Relaxed structures: CoFe

In CoFe, every Fe atom was replaced by Al or Ti. Each began in the structure of CoFe, and the atoms and the lattice relaxed within its symmetry.

CoTi (Pm-3m), held on the lattice of CoFe, spin-polarized, relaxed in PBE:
{"group": "Pm-3m", "cell": {"a": 2.845}, "sites": [["Co", "1b", 0.5, 0.5, 0.5], ["Ti", "1a", 0, 0, 0]]}
